Relaxed structures: InGaP2

Biaxial strain was applied to InGaP2 in the (001) plane. Positive strain is tensile. The atoms and the rest of the lattice relaxed, so that the only stress is the imposed one.

InGaP2 (P-4m2), -2.4% biaxial strain in the (001) plane, relaxed in PBEsol (VASP):
{"group": "P-4m2", "cell": {"a": 3.893, "c": 5.822}, "sites": [["Ga", "1a", 0, 0, 0], ["In", "1c", 0.5, 0.5, 0.5], ["P", "2g", 0, 0.5, 0.2287]]}

InGaP2 (P-4m2), -1.2% biaxial strain in the (001) plane, relaxed in PBEsol (VASP):
{"group": "P-4m2", "cell": {"a": 3.941, "c": 5.755}, "sites": [["Ga", "1a", 0, 0, 0], ["In", "1c", 0.5, 0.5, 0.5], ["P", "2g", 0, 0.5, 0.2288]]}

InGaP2 (P-4m2), +1.2% biaxial strain in the (001) plane, relaxed in PBEsol (VASP):
{"group": "P-4m2", "cell": {"a": 4.037, "c": 5.619}, "sites": [["Ga", "1a", 0, 0, 0], ["In", "1c", 0.5, 0.5, 0.5], ["P", "2g", 0, 0.5, 0.2288]]}

InGaP2 (P-4m2), +2.4% biaxial strain in the (001) plane, relaxed in PBEsol (VASP):
{"group": "P-4m2", "cell": {"a": 4.085, "c": 5.549}, "sites": [["Ga", "1a", 0, 0, 0], ["In", "1c", 0.5, 0.5, 0.5], ["P", "2g", 0, 0.5, 0.2288]]}

InGaP2 (P-4m2), +2.4% biaxial strain in the (001) plane, other dimensions held, relaxed in PBEsol (VASP):
{"group": "P-4m2", "cell": {"a": 4.085, "c": 5.688}, "sites": [["Ga", "1a", 0, 0, 0], ["In", "1c", 0.5, 0.5, 0.5], ["P", "2g", 0, 0.5, 0.2294]]}
